Relaxed structures: Pd3CuSe6

In Pd3CuSe6, one Pd atom in 12 (site 1 of 3) was replaced by Fe or Ni. All runs used one cell of 40 atoms, in which the atoms and the lattice relaxed.

Pd3CuSe6 (R3), relaxed in r2SCAN (our DFT code):
{"group": "R3", "cell": {"a": 6.432, "c": 16.762}, "sites": [["Cu", "3a", 0, 0, 0.0025], ["Pd", "3a", 0, 0, 0.1995], ["Pd", "3a", 0, 0, 0.5076], ["Pd", "3a", 0, 0, 0.7018], ["Se", "9b", 0.0013, 0.3076, 0.6034], ["Se", "9b", 0.0064, 0.6993, 0.1014]]}

Pd3CuSe6 (R3), relaxed in PBEsol (our DFT code):
{"group": "R3", "cell": {"a": 6.416, "c": 16.323}, "sites": [["Cu", "3a", 0, 0, 0.0005], ["Pd", "3a", 0, 0, 0.2009], ["Pd", "3a", 0, 0, 0.5065], ["Pd", "3a", 0, 0, 0.7033], ["Se", "9b", 0.0014, 0.3076, 0.6039], ["Se", "9b", 0.0071, 0.7009, 0.101]]}

Pd3CuSe6 (R3), relaxed in BEEF-vdW (VASP):
{"group": "R3", "cell": {"a": 6.575, "c": 16.793}, "sites": [["Cu", "3a", 0, 0, 0.0009], ["Pd", "3a", 0, 0, 0.1997], ["Pd", "3a", 0, 0, 0.5075], ["Pd", "3a", 0, 0, 0.7027], ["Se", "9b", 0.0072, 0.6994, 0.1013], ["Se", "9b", 0.0264, 0.3596, 0.2704]]}

Pd3CuSe6 (R3), relaxed in r2SCAN+rVV10 (our DFT code):
{"group": "R3", "cell": {"a": 6.416, "c": 16.62}, "sites": [["Cu", "3a", 0, 0, 0.0022], ["Pd", "3a", 0, 0, 0.1996], ["Pd", "3a", 0, 0, 0.5075], ["Pd", "3a", 0, 0, 0.7019], ["Se", "9b", 0.0016, 0.3088, 0.6035], ["Se", "9b", 0.0066, 0.6989, 0.1013]]}

Pd3CuSe6 (R3), relaxed in HSE06 (our DFT code):
{"group": "R3", "cell": {"a": 6.433, "c": 16.564}, "sites": [["Cu", "3a", 0, 0, 0.9989], ["Pd", "3a", 0, 0, 0.1993], ["Pd", "3a", 0, 0, 0.508], ["Pd", "3a", 0, 0, 0.7031], ["Se", "9b", 0.008, 0.7007, 0.102], ["Se", "9b", 0.0332, 0.3628, 0.2702]]}

Pd3CuSe6 (R3), relaxed in HSEsol (our DFT code):
{"group": "R3", "cell": {"a": 6.379, "c": 16.328}, "sites": [["Cu", "3a", 0, 0, 0.9985], ["Pd", "3a", 0, 0, 0.1997], ["Pd", "3a", 0, 0, 0.5078], ["Pd", "3a", 0, 0, 0.7034], ["Se", "9b", 0.0082, 0.7008, 0.1017], ["Se", "9b", 0.0315, 0.362, 0.2704]]}

Fe substituting for Pd (site 1 of 3) in Pd3CuSe6 (R3), 1 in 12, relaxed in r2SCAN (our DFT code):
{"group": "R3", "cell": {"a": 12.811, "c": 16.678}, "sites": [["Cu", "3a", 0, 0, 0.9972], ["Cu", "9b", 0.1672, 0.8304, 0.3328], ["Fe", "3a", 0, 0, 0.7961], ["Pd", "3a", 0, 0, 0.2978], ["Pd", "3a", 0, 0, 0.4919], ["Pd", "9b", 0.0001, 0.4992, 0.2977], ["Pd", "9b", 0.0003, 0.5004, 0.801], ["Pd", "9b", 0.0032, 0.5017, 0.492], ["Se", "9b", 0.0012, 0.1451, 0.8939], ["Se", "9b", 0.0014, 0.3469, 0.3969], ["Se", "9b", 0.0015, 0.8459, 0.3962], ["Se", "9b", 0.0023, 0.6544, 0.8993], ["Se", "9b", 0.0121, 0.1839, 0.2328], ["Se", "9b", 0.0132, 0.843, 0.7325], ["Se", "9b", 0.1684, 0.6813, 0.7302], ["Se", "9b", 0.1703, 0.4872, 0.2326]]}

Fe substituting for Pd (site 1 of 3) in Pd3CuSe6 (R3), 1 in 12, relaxed in PBEsol (our DFT code):
{"group": "R3", "cell": {"a": 12.789, "c": 16.207}, "sites": [["Cu", "3a", 0, 0, 0.0007], ["Cu", "9b", 0.1673, 0.8297, 0.3349], ["Fe", "3a", 0, 0, 0.7953], ["Pd", "3a", 0, 0, 0.2961], ["Pd", "3a", 0, 0, 0.4926], ["Pd", "9b", 0.0003, 0.5004, 0.7998], ["Pd", "9b", 0.0034, 0.5019, 0.4931], ["Pd", "9b", 0.1661, 0.3341, 0.6293], ["Se", "9b", 0.0012, 0.3467, 0.396], ["Se", "9b", 0.0015, 0.8455, 0.3954], ["Se", "9b", 0.0019, 0.1438, 0.8941], ["Se", "9b", 0.0024, 0.654, 0.8999], ["Se", "9b", 0.012, 0.1848, 0.2334], ["Se", "9b", 0.0133, 0.8444, 0.7318], ["Se", "9b", 0.1684, 0.6813, 0.7301], ["Se", "9b", 0.1704, 0.487, 0.2327]]}

Fe substituting for Pd (site 1 of 3) in Pd3CuSe6 (R3), 1 in 12, relaxed in BEEF-vdW (VASP):
{"group": "R3", "cell": {"a": 13.1, "c": 16.691}, "sites": [["Cu", "3a", 0, 0, 0.0003], ["Cu", "9b", 0.1674, 0.8302, 0.3347], ["Fe", "3a", 0, 0, 0.7956], ["Pd", "3a", 0, 0, 0.2966], ["Pd", "3a", 0, 0, 0.4918], ["Pd", "9b", 0.0003, 0.5005, 0.801], ["Pd", "9b", 0.0036, 0.5019, 0.492], ["Pd", "9b", 0.1661, 0.3341, 0.6299], ["Se", "9b", 0.0003, 0.3462, 0.396], ["Se", "9b", 0.0008, 0.8453, 0.3957], ["Se", "9b", 0.0022, 0.1444, 0.8937], ["Se", "9b", 0.0024, 0.6548, 0.8998], ["Se", "9b", 0.011, 0.1837, 0.2327], ["Se", "9b", 0.0132, 0.8453, 0.7326], ["Se", "9b", 0.1676, 0.6809, 0.7302], ["Se", "9b", 0.1703, 0.4877, 0.2326]]}

Fe substituting for Pd (site 1 of 3) in Pd3CuSe6 (R3), 1 in 12, relaxed in r2SCAN+rVV10 (our DFT code):
{"group": "R3", "cell": {"a": 12.779, "c": 16.532}, "sites": [["Cu", "3a", 0, 0, 0.9976], ["Cu", "9b", 0.1671, 0.8301, 0.3331], ["Fe", "3a", 0, 0, 0.7961], ["Pd", "3a", 0, 0, 0.2976], ["Pd", "3a", 0, 0, 0.4919], ["Pd", "9b", 0.0003, 0.5005, 0.8009], ["Pd", "9b", 0.0032, 0.5017, 0.4921], ["Pd", "9b", 0.1658, 0.3334, 0.6308], ["Se", "9b", 0.0012, 0.1453, 0.8941], ["Se", "9b", 0.0015, 0.3463, 0.3967], ["Se", "9b", 0.0016, 0.8454, 0.396], ["Se", "9b", 0.0024, 0.6547, 0.8994], ["Se", "9b", 0.0118, 0.1838, 0.233], ["Se", "9b", 0.0129, 0.8429, 0.7322], ["Se", "9b", 0.1686, 0.6809, 0.7302], ["Se", "9b", 0.1705, 0.4875, 0.2326]]}

Fe substituting for Pd (site 1 of 3) in Pd3CuSe6 (R3), 1 in 12, relaxed in HSE06 (our DFT code):
{"group": "R3", "cell": {"a": 12.808, "c": 16.495}, "sites": [["Cu", "3a", 0, 0, 0.9977], ["Cu", "9b", 0.1655, 0.8297, 0.3374], ["Fe", "3a", 0, 0, 0.7959], ["Pd", "3a", 0, 0, 0.2961], ["Pd", "3a", 0, 0, 0.4911], ["Pd", "9b", 0.0002, 0.5002, 0.8012], ["Pd", "9b", 0.0009, 0.4992, 0.2969], ["Pd", "9b", 0.0036, 0.5015, 0.4919], ["Se", "9b", 0.0003, 0.348, 0.3978], ["Se", "9b", 0.0034, 0.6553, 0.8979], ["Se", "9b", 0.0128, 0.185, 0.2325], ["Se", "9b", 0.0176, 0.8425, 0.7305], ["Se", "9b", 0.1462, 0.0006, 0.8938], ["Se", "9b", 0.1529, 0.151, 0.3957], ["Se", "9b", 0.1671, 0.6827, 0.7304], ["Se", "9b", 0.1722, 0.4874, 0.2327]]}

Fe substituting for Pd (site 1 of 3) in Pd3CuSe6 (R3), 1 in 12, relaxed in HSEsol (our DFT code):
{"group": "R3", "cell": {"a": 12.698, "c": 16.254}, "sites": [["Cu", "3a", 0, 0, 0.9986], ["Cu", "9b", 0.1656, 0.8294, 0.3379], ["Fe", "3a", 0, 0, 0.7956], ["Pd", "3a", 0, 0, 0.2958], ["Pd", "3a", 0, 0, 0.4911], ["Pd", "9b", 0.0002, 0.5001, 0.8008], ["Pd", "9b", 0.0009, 0.4992, 0.2965], ["Pd", "9b", 0.0037, 0.5016, 0.4921], ["Se", "9b", 0.0007, 0.3476, 0.3974], ["Se", "9b", 0.0034, 0.6552, 0.8983], ["Se", "9b", 0.0125, 0.1852, 0.2328], ["Se", "9b", 0.017, 0.843, 0.7305], ["Se", "9b", 0.1454, 0.0005, 0.8937], ["Se", "9b", 0.1534, 0.1519, 0.3954], ["Se", "9b", 0.1674, 0.6823, 0.7303], ["Se", "9b", 0.1723, 0.4875, 0.2328]]}

Ni substituting for Pd (site 1 of 3) in Pd3CuSe6 (R3), 1 in 12, relaxed in r2SCAN (our DFT code):
{"group": "R3", "cell": {"a": 12.824, "c": 16.698}, "sites": [["Cu", "3a", 0, 0, 0.9965], ["Cu", "9b", 0.1674, 0.8311, 0.3322], ["Ni", "3a", 0, 0, 0.8012], ["Pd", "3a", 0, 0, 0.2983], ["Pd", "3a", 0, 0, 0.4922], ["Pd", "9b", 0.0001, 0.5003, 0.2981], ["Pd", "9b", 0.0001, 0.5004, 0.8008], ["Pd", "9b", 0.0027, 0.5009, 0.4923], ["Se", "9b", 0.0002, 0.3465, 0.3961], ["Se", "9b", 0.0014, 0.8462, 0.3966], ["Se", "9b", 0.0034, 0.6541, 0.8995], ["Se", "9b", 0.0121, 0.1836, 0.2324], ["Se", "9b", 0.0132, 0.8405, 0.7317], ["Se", "9b", 0.1474, 0.0002, 0.8941], ["Se", "9b", 0.168, 0.6807, 0.7301], ["Se", "9b", 0.17, 0.4872, 0.2321]]}

Ni substituting for Pd (site 1 of 3) in Pd3CuSe6 (R3), 1 in 12, relaxed in PBEsol (our DFT code):
{"group": "R3", "cell": {"a": 12.792, "c": 16.262}, "sites": [["Cu", "3a", 0, 0, 0.9984], ["Cu", "9b", 0.1673, 0.8308, 0.3345], ["Ni", "3a", 0, 0, 0.7989], ["Pd", "3a", 0, 0, 0.2969], ["Pd", "3a", 0, 0, 0.4932], ["Pd", "9b", 0.0003, 0.5005, 0.7996], ["Pd", "9b", 0.003, 0.5009, 0.4934], ["Pd", "9b", 0.1666, 0.8331, 0.6299], ["Se", "9b", 0.0002, 0.3464, 0.3956], ["Se", "9b", 0.0014, 0.846, 0.3962], ["Se", "9b", 0.004, 0.6539, 0.9001], ["Se", "9b", 0.0124, 0.1845, 0.2332], ["Se", "9b", 0.0135, 0.841, 0.7309], ["Se", "9b", 0.1464, 0.0004, 0.894], ["Se", "9b", 0.1683, 0.681, 0.7299], ["Se", "9b", 0.1704, 0.4868, 0.2326]]}

Ni substituting for Pd (site 1 of 3) in Pd3CuSe6 (R3), 1 in 12, relaxed in BEEF-vdW (VASP):
{"group": "R3", "cell": {"a": 13.108, "c": 16.725}, "sites": [["Cu", "3a", 0, 0, 0.9979], ["Cu", "9b", 0.1674, 0.8312, 0.3341], ["Ni", "3a", 0, 0, 0.8002], ["Pd", "3a", 0, 0, 0.2975], ["Pd", "3a", 0, 0, 0.4924], ["Pd", "9b", 0.0002, 0.5005, 0.8008], ["Pd", "9b", 0.0029, 0.5009, 0.4923], ["Pd", "9b", 0.1664, 0.8329, 0.6305], ["Se", "9b", 0.0007, 0.8457, 0.3964], ["Se", "9b", 0.004, 0.6545, 0.8999], ["Se", "9b", 0.0115, 0.1836, 0.2327], ["Se", "9b", 0.0133, 0.334, 0.7289], ["Se", "9b", 0.0135, 0.8415, 0.7313], ["Se", "9b", 0.1471, 0.0002, 0.8936], ["Se", "9b", 0.1675, 0.6804, 0.7299], ["Se", "9b", 0.1704, 0.4876, 0.2324]]}

Ni substituting for Pd (site 1 of 3) in Pd3CuSe6 (R3), 1 in 12, relaxed in r2SCAN+rVV10 (our DFT code):
{"group": "R3", "cell": {"a": 12.789, "c": 16.562}, "sites": [["Cu", "3a", 0, 0, 0.9968], ["Cu", "9b", 0.1674, 0.831, 0.3326], ["Ni", "3a", 0, 0, 0.8009], ["Pd", "3a", 0, 0, 0.2981], ["Pd", "3a", 0, 0, 0.4922], ["Pd", "9b", 0.0002, 0.5005, 0.8007], ["Pd", "9b", 0.0027, 0.5008, 0.4923], ["Pd", "9b", 0.1665, 0.8331, 0.6312], ["Se", "9b", 0.0002, 0.3459, 0.3959], ["Se", "9b", 0.0015, 0.8457, 0.3965], ["Se", "9b", 0.0036, 0.6545, 0.8996], ["Se", "9b", 0.0118, 0.1834, 0.2327], ["Se", "9b", 0.0127, 0.8405, 0.7315], ["Se", "9b", 0.1476, 0.0002, 0.8941], ["Se", "9b", 0.1682, 0.6803, 0.73], ["Se", "9b", 0.1701, 0.4875, 0.2322]]}

Ni substituting for Pd (site 1 of 3) in Pd3CuSe6 (R3), 1 in 12, relaxed in HSE06 (our DFT code):
{"group": "R3", "cell": {"a": 12.825, "c": 16.506}, "sites": [["Cu", "3a", 0, 0, 0.9997], ["Cu", "9b", 0.1671, 0.8306, 0.3365], ["Ni", "3a", 0, 0, 0.8021], ["Pd", "3a", 0, 0, 0.2966], ["Pd", "3a", 0, 0, 0.4916], ["Pd", "9b", 0, 0.5001, 0.801], ["Pd", "9b", 0.0001, 0.5006, 0.2968], ["Pd", "9b", 0.0027, 0.501, 0.4917], ["Se", "9b", 0.0005, 0.1472, 0.8932], ["Se", "9b", 0.0043, 0.654, 0.8989], ["Se", "9b", 0.0118, 0.1845, 0.232], ["Se", "9b", 0.0165, 0.3354, 0.7293], ["Se", "9b", 0.0168, 0.8432, 0.7315], ["Se", "9b", 0.1526, 0.1512, 0.3962], ["Se", "9b", 0.1656, 0.6817, 0.73], ["Se", "9b", 0.1708, 0.4874, 0.2317]]}

Ni substituting for Pd (site 1 of 3) in Pd3CuSe6 (R3), 1 in 12, relaxed in HSEsol (our DFT code):
{"group": "R3", "cell": {"a": 12.717, "c": 16.265}, "sites": [["Cu", "3a", 0, 0, 0], ["Cu", "9b", 0.1671, 0.8303, 0.337], ["Ni", "3a", 0, 0, 0.8016], ["Pd", "3a", 0, 0, 0.2964], ["Pd", "3a", 0, 0, 0.4918], ["Pd", "9b", 0, 0.5005, 0.2965], ["Pd", "9b", 0.0001, 0.5002, 0.8007], ["Pd", "9b", 0.0028, 0.5009, 0.4919], ["Se", "9b", 0.0004, 0.147, 0.8933], ["Se", "9b", 0.0045, 0.6542, 0.8992], ["Se", "9b", 0.0118, 0.1847, 0.2323], ["Se", "9b", 0.0157, 0.3351, 0.7291], ["Se", "9b", 0.0162, 0.8432, 0.7312], ["Se", "9b", 0.153, 0.1521, 0.396], ["Se", "9b", 0.1661, 0.6814, 0.7298], ["Se", "9b", 0.171, 0.4874, 0.232]]}
